Relaxed structures: AgCuIn4

Biaxial strain was applied to AgCuIn4 in the (110) plane. Positive strain is tensile. The atoms and the rest of the lattice relaxed, so that the only stress is the imposed one.

AgCuIn4 (I422), -1% biaxial strain in the (110) plane, relaxed in PBEsol (VASP):
{"group": "F222", "cell": {"a": 5.291, "b": 9.486, "c": 9.715}, "sites": [["Ag", "4b", 0, 0, 0.5], ["Cu", "4a", 0, 0, 0], ["In", "8h", 0.25, 0.25, 0.0935], ["In", "8i", 0.25, 0.0916, 0.75]]}

AgCuIn4 (I422), -2% biaxial strain in the (110) plane, relaxed in PBEsol (VASP):
{"group": "F222", "cell": {"a": 5.238, "b": 9.391, "c": 9.793}, "sites": [["Ag", "4b", 0, 0, 0.5], ["Cu", "4a", 0, 0, 0], ["In", "8h", 0.25, 0.25, 0.0945], ["In", "8i", 0.25, 0.0912, 0.75]]}

AgCuIn4 (I422), -3% biaxial strain in the (110) plane, relaxed in PBEsol (VASP):
{"group": "F222", "cell": {"a": 5.184, "b": 9.295, "c": 9.855}, "sites": [["Ag", "4b", 0, 0, 0.5], ["Cu", "4a", 0, 0, 0], ["In", "8h", 0.25, 0.25, 0.0954], ["In", "8i", 0.25, 0.0909, 0.75]]}

AgCuIn4 (I422), -3% biaxial strain in the (110) plane, other dimensions held, relaxed in PBEsol (VASP):
{"group": "F222", "cell": {"a": 5.184, "b": 9.295, "c": 9.582}, "sites": [["Ag", "4b", 0, 0, 0.5], ["Cu", "4a", 0, 0, 0], ["In", "8h", 0.25, 0.25, 0.0945], ["In", "8i", 0.25, 0.0919, 0.75]]}
